Relaxed structures: NbNi9Al2

In NbNi9Al2, every Al atom was replaced by Zn, Ga or In. Each began in the structure of NbNi9Al2, and the atoms and the lattice relaxed within its symmetry.

NbNi9In2 (P4/mmm), held on the lattice of NbNi9Al2, relaxed in PBEsol (VASP):
{"group": "P4/mmm", "cell": {"a": 3.569, "c": 10.555}, "sites": [["In", "2g", 0, 0, 0.3328], ["Nb", "1a", 0, 0, 0], ["Ni", "1c", 0.5, 0.5, 0], ["Ni", "2e", 0, 0.5, 0.5], ["Ni", "2h", 0.5, 0.5, 0.3315], ["Ni", "4i", 0, 0.5, 0.1613]]}
